Computed properties of BiNbSe4 (Cm)

This crystal was modelled from BiVSe4 (Cm; itself made from NbSe2 by substitution) by replacing V by Nb.

Method
We optimised the atoms and lattice with plane-wave PBE in VASP, keeping the symmetry. For comparison we relaxed it with the machine-learned potential PET-OMat-S and SCAN (VASP).

Computing times, on virtual CPUs of a shared server
Method | k-points | One run
PBE (VASP) | 10×6×10 | 2.3 min on 6 CPUs
SCAN (VASP) | 10×6×10 | 3.3 min on 12 CPUs
PET-OMat-S | n/a | under 1 s on 1 CPU
One run is the wall time to compute the 6-atom cell from scratch, at fixed geometry with those k-points, plus any analysis of its bands, orbitals and charges, which differs between methods.

The density of states is a broadened average over interpolated bands, and can be 20% or more from the value at the Fermi level itself.

Structure
The crystal is monoclinic (Cm). Its primitive cell in JSON:
{"lattice_angstrom": [[0.0, 3.6737, 0.0], [-0.9124, 0.0, 6.793], [6.8149, -1.8369, -0.0798]], "species": ["Nb", "Se", "Se", "Se", "Se", "Bi"], "fractional": [[0.5167, 0.8486, 0.0334], [0.6264, 0.1696, 0.2528], [0.3694, 0.07, 0.7387], [0.1282, 0.7257, 0.2565], [0.8838, 0.6859, 0.7675], [0.9826, 0.3358, 0.9651]]}

Stability
At 0 K, PET-OMat-S finds no imaginary vibration in a supercell of 24 atoms.

Properties
Property | Method and value
Formation energy (eV/atom) | PBE gives −0.442, PET-OMat-S gives −0.416
Volume per atom (Å³) | PBE gives 28.30, PET-OMat-S gives 28.98, SCAN gives 27.15
Bulk modulus (GPa) | PET-OMat-S gives 14
Density of states at E_F (states/eV per atom) | PBE gives 0.32, SCAN gives 0.21

It has no band gap in PBE, and the states at the Fermi level are mainly Se p.